Relaxed structures: Sr2MoO5

In Sr2MoO5, one Mo atom in 4 was replaced by Ta or W. All runs used one cell of 32 atoms, in which the atoms and the lattice relaxed.

Ta substituting for Mo in Sr2MoO5 (C2/m), 1 in 4, relaxed in r2SCAN:
32
Lattice="6.2566 -3.1004 1.0704 -1.538 6.1943 6.9888 -1.5321 -6.1947 6.9904" pbc="T T T"
O 3.281 -1.439 1.988
Sr 5.178 -3.054 2.601
Ta 2.657 0.009 2.987
O 0.799 0.015 3.152
O 1.229 -3.104 3.533
O 3.468 0.02 4.618
O 3.79 -3.138 4.928
Mo 2.023 -3.111 5.083
Sr -0.426 0.004 5.421
O 1.451 -4.528 5.996
O 1.453 -1.736 6.067
O 1.46 1.734 6.079
O -1.507 -4.654 6.957
O -1.488 -1.535 6.972
O -1.521 1.514 6.99
Sr 3.168 -0.012 7.058
Sr 3.11 -6.192 7.171
Sr 0.076 -3.138 7.958
O 4.713 1.571 8.046
Sr 0.05 3.139 7.968
O 1.767 -4.752 8.961
O 1.739 -1.404 9.022
O 1.713 1.398 9.031
Sr 3.634 -3.147 9.562
Mo 1.151 -0.009 9.964
O -0.624 -0.024 10.125
O -0.254 -3.109 10.526
O 1.92 -0.005 11.524
O 2.285 -3.053 11.919
Mo 0.515 -3.092 12.085
Sr -2.005 -0.007 12.445
O -0.079 -1.675 12.985

Ta substituting for Mo in Sr2MoO5 (C2/m), 1 in 4, relaxed in PBEsol:
32
Lattice="6.2305 -3.0742 1.0744 -1.5206 6.1402 6.9453 -1.5143 -6.1426 6.9488" pbc="T T T"
O 3.276 -1.433 1.973
Sr 5.158 -3.029 2.589
Ta 2.637 0.012 2.97
O 0.777 0.016 3.126
O 1.24 -3.067 3.503
O 3.436 0.026 4.608
O 3.795 -3.105 4.913
Mo 2.027 -3.079 5.058
Sr -0.417 0.003 5.392
O 1.446 -4.496 5.967
O 1.444 -1.709 6.045
O 1.453 1.707 6.06
O -1.489 -4.614 6.917
O -1.472 -1.524 6.93
O -1.504 1.502 6.946
Sr 3.162 -0.014 7.034
Sr 3.107 -6.14 7.143
Sr 0.091 -3.111 7.902
Sr 0.065 3.11 7.912
O 4.707 1.554 8.007
O 1.782 -4.704 8.9
O 1.755 -1.404 8.967
O 1.727 1.394 8.977
Sr 3.634 -3.121 9.51
Mo 1.157 -0.012 9.909
O -0.619 -0.029 10.06
O -0.215 -3.1 10.454
O 1.923 -0.008 11.473
O 2.313 -3.033 11.867
Mo 0.542 -3.076 12.021
Sr -1.975 -0.009 12.375
O -0.064 -1.657 12.913

W substituting for Mo in Sr2MoO5 (C2/m), 1 in 4, relaxed in r2SCAN:
32
Lattice="6.1953 -3.1657 1.0241 -1.5639 6.3313 6.9424 -1.5637 -6.3311 6.9423" pbc="T T T"
O 3.201 -1.414 2.006
Sr 5.16 -3.167 2.479
W 2.65 0 2.957
O 0.873 0.001 3.163
O 1.174 -3.165 3.468
O 3.465 0 4.513
O 3.742 -3.171 4.81
Mo 1.977 -3.17 5.014
Sr -0.532 0.002 5.487
O 1.428 -4.578 5.958
O 1.429 -1.762 5.96
O 1.43 1.762 5.96
O -1.562 -4.765 6.943
O -1.564 1.566 6.943
O -1.562 4.765 6.945
Sr 3.127 -6.331 7.05
Sr 3.121 0 7.058
Sr -0.051 -3.163 7.848
Sr -0.051 3.163 7.848
O 4.631 -4.731 7.965
O 1.638 -4.916 8.949
O 1.637 -1.408 8.947
O 1.637 1.408 8.947
Sr 3.599 -3.165 9.42
Mo 1.09 0 9.893
O -0.676 -0.001 10.1
O -0.386 -3.166 10.41
O 1.897 0 11.437
O 2.181 -3.161 11.753
Mo 0.415 -3.162 11.957
Sr -2.095 -0.001 12.43
O -0.134 -1.753 12.901

W substituting for Mo in Sr2MoO5 (C2/m), 1 in 4, relaxed in PBEsol:
32
Lattice="6.1643 -3.1411 1.0243 -1.5489 6.2822 6.9015 -1.5488 -6.2819 6.9012" pbc="T T T"
O 3.199 -1.413 1.992
Sr 5.139 -3.142 2.468
W 2.636 0.001 2.943
O 0.855 0.001 3.139
O 1.181 -3.14 3.436
O 3.446 0 4.506
O 3.742 -3.146 4.795
Mo 1.974 -3.145 4.988
Sr -0.527 0.002 5.457
O 1.415 -4.552 5.931
O 1.415 -1.739 5.934
O 1.417 1.739 5.934
O -1.547 -4.727 6.902
O -1.549 1.555 6.902
O -1.547 4.727 6.904
Sr 3.114 -6.282 7.022
Sr 3.108 0.001 7.031
Sr -0.04 -3.138 7.793
Sr -0.04 3.138 7.794
O 4.615 -4.696 7.924
O 1.65 -4.868 8.893
O 1.65 -1.406 8.892
O 1.649 1.406 8.892
Sr 3.592 -3.14 9.368
Mo 1.091 0 9.837
O -0.677 -0.001 10.032
O -0.365 -3.142 10.337
O 1.889 0 11.387
O 2.196 -3.136 11.697
Mo 0.428 -3.137 11.89
Sr -2.074 -0.001 12.359
O -0.133 -1.731 12.833
